Relaxed structures: SnGeO4

One point defect at a time was put into SnGeO4: Ge vacancy; Ge-on-Sn antisite. The perfect cell has 24 atoms. Its lattice was held, and the atoms relaxed.

A neutral Ge-on-Sn antisite in SnGeO4 (Cmmm), 24-atom cell, relaxed in PBEsol (VASP):
{"group": "Immm", "cell": {"a": 6.45, "b": 6.562, "c": 12.24}, "sites": [["Ge", "2a", 0, 0, 0], ["Ge", "4j", 0, 0.5, 0.1243], ["Ge", "4j", 0, 0.5, 0.3778], ["O", "4g", 0, 0.3094, 0], ["O", "4h", 0, 0.3159, 0.5], ["O", "8l", 0, 0.3183, 0.2528], ["O", "8m", 0.198, 0, 0.1155], ["O", "8m", 0.2077, 0, 0.3734], ["Sn", "2c", 0, 0, 0.5], ["Sn", "4i", 0, 0, 0.2461]]}
